Orthorhombic TaNb3P4 from first principles

This crystal was derived from TaNb3N4 (Pmm2; itself made from NbN by substitution) by replacing N by P.

Method
We optimised the atoms and lattice with plane-wave PBEsol, keeping the symmetry. For comparison we relaxed it with the machine-learned potential PET-MAD-S 1.6.

Computing times, on virtual CPUs of a shared Intel Xeon (Granite Rapids) server
Method | k-points | One run
PBEsol | 10×3×6 | 3.9 min on 1 CPU
r2SCAN | 10×3×6 | 6.1 min on 2 CPUs
PET-MAD-S 1.6 | n/a | under 1 s on 1 CPU
One run is the wall time to compute the 16-atom cell from scratch, at fixed geometry with those k-points, plus any analysis of its bands, orbitals and charges, which differs between methods.

The density of states is a broadened average over interpolated bands, and can be 20% or more from the value at the Fermi level itself. The formation energy's elemental references include orthorhombic P.

Structure
data_TaNb3P4
_symmetry_space_group_name_H-M 'Pmm2'
_symmetry_Int_Tables_number 25
_cell_length_a 3.508
_cell_length_b 11.494
_cell_length_c 6.344
_cell_angle_alpha 90
_cell_angle_beta 90
_cell_angle_gamma 90
loop_
_atom_site_label
_atom_site_fract_x
_atom_site_fract_y
_atom_site_fract_z
P1 0 0.273 0.0116
P2 0.5 0 0.8383
P3 0 0.5 0.6615
P4 0.5 0.2277 0.4882
P5 0 0 0.3369
P6 0.5 0.5 0.1672
Nb1 0.5 0.3625 0.7962
Nb2 0 0.1377 0.702
Nb3 0.5 0.1393 0.1357
Ta1 0 0.3613 0.3644

Stability
At 0 K, PET-MAD-S 1.6 finds no imaginary vibration in a supercell of 64 atoms.

Properties
Property | Method and value
Formation energy (eV/atom) | PBEsol gives −0.828, PET-MAD-S 1.6 gives −0.870
Volume per atom (Å³) | PBEsol gives 15.99, PET-MAD-S 1.6 gives 16.41
Bulk modulus (GPa) | PET-MAD-S 1.6 gives 166
Density of states within 0.4 eV of E_F (states/eV per atom) | PBEsol gives 0.55

It has no band gap in PBEsol, and the states at the Fermi level are mainly Nb d.